Computed properties of Zr6AlSnC2 (Fm-3m)

This crystal was built from Ti3AlC (Pm-3m) by replacing 50% of the Al by Sn in an ordered pattern, then replacing Ti by Zr.

How was it computed?
r2SCAN: meta-GGA DFT (our DFT code), gave the structure
HSE06: hybrid DFT (our DFT code), at the r2SCAN geometry
PBEsol: plane-wave DFT (our DFT code), relaxed for itself

Computing times, on virtual CPUs of a shared AMD EPYC server
Method | k-points | One run
r2SCAN (our DFT code) | 7×7×7 | 42 s on 1 CPU
r2SCAN (VASP) | 7×7×7 | not given
PBEsol (our DFT code) | 7×7×7 | 28 s on 1 CPU
r2SCAN+rVV10 (VASP) | 7×7×7 | not given
HSE06 (our DFT code) | 7×7×7 | 2.1 min on 8 CPUs
HISS (our DFT code) | 7×7×7 | 2 min on 8 CPUs
One run is the wall time to compute the 10-atom cell from scratch, at fixed geometry with those k-points, plus any analysis of its bands, orbitals and charges, which differs between methods.

A machine-learned potential finds that this structure, once disturbed, distorts and gains at least 16 meV per atom. The formation energy's elemental references include diamond-cubic C. HSE06 tends to make a metal's bands too wide and its moments too large, so a GGA is often nearer to measurement. The density of states is a broadened average over interpolated bands, and can be 20% or more from the value at the Fermi level itself.

Where are the atoms?
The crystal is cubic (Fm-3m). Its primitive cell in JSON:
{"lattice_angstrom": [[4.5388, 0.0, 4.5388], [0.0, 4.5388, 4.5388], [0.0, -4.5388, 4.5388]], "species": ["C", "C", "Sn", "Al", "Zr", "Zr", "Zr", "Zr", "Zr", "Zr"], "fractional": [[0.5, 0.25, 0.75], [0.5, 0.75, 0.25], [0.0, 0.0, 0.0], [0.0, 0.5, 0.5], [0.0, 0.5, 0.0], [0.0, 0.0, 0.5], [0.5, 0.0, 0.0], [0.5, 0.5, 0.5], [0.5, 0.0, 0.5], [0.5, 0.5, 0.0]]}

What is known of its stability?
At 0 K, PBEsol finds a vibration that is very soft or unstable.

What does the calculation predict?
Method | Formation energy (eV/atom) | Volume per atom (Å³) | Bulk modulus (GPa) | Density of states at E_F (states/eV per atom)
r2SCAN | −0.646 | 18.70 | n/a | 0.56
HSE06 | n/a | n/a | n/a | 0.47
PBEsol | −0.614 | 18.22 | 146 | 0.55

It has no band gap in r2SCAN, and the states at the Fermi level are mainly Zr d. It has none in HSE06 or HISS either.